Orthorhombic SnSeCNF from first principles

This crystal was derived from SnSCNF (Pnma) by replacing S by Se.

We optimised the atoms and lattice with plane-wave r2SCAN+rVV10 in VASP, keeping the symmetry. We then ran the hybrid HSE06 (VASP) and the hybrid B3LYP (VASP) on the result. For comparison we relaxed it with rev-vdW-DF2 (VASP).

Computing times, on virtual CPUs of a shared Intel Xeon server
Method | k-points | One run
r2SCAN+rVV10 (VASP) | 3×5×2 | 5 min on 8 CPUs
rev-vdW-DF2 (VASP) | 3×5×2 | 3.4 min on 8 CPUs
B3LYP (VASP) | 2×3×1 | 3 min on 8 CPUs
HSE06 (VASP) | 2×3×1 | 3.8 min on 8 CPUs
One run is the wall time to compute the 20-atom cell from scratch, at fixed geometry with those k-points, plus any analysis of its bands, orbitals and charges, which differs between methods.

The formation energy's elemental references include diamond-cubic C. B3LYP is a global hybrid with parameters that were fitted to molecules.

{"space_group": "Pnma (No. 62)", "abc_angstrom": [7.709, 4.308, 12.29], "angles": [90, 90, 90], "sites": [["C", "4c", 0.4257, 0.25, 0.1046], ["N", "4c", 0.3121, 0.25, 0.0408], ["F", "4c", 0.4213, 0.25, 0.4736], ["Se", "4c", 0.0909, 0.25, 0.2948], ["Sn", "4c", 0.1297, 0.25, 0.8998]]}

Sn has 3 F at 2.24 to 2.37 and 1 N at 2.23 Å.

Property | r2SCAN+rVV10 | HSE06 | rev-vdW-DF2 | B3LYP
Band gap (eV) | 2.73 | 3.30 | 2.49 | 3.74
Formation energy (eV/atom) | −0.588 | n/a | −0.551 | n/a
Volume per atom (Å³) | 20.41 | n/a | 20.48 | n/a
Harmonic-mean electron mass (m_e) | 0.767 | n/a | 0.634 | n/a

In r2SCAN+rVV10 the gap is indirect; the valence edge is mainly Sn s and Se p.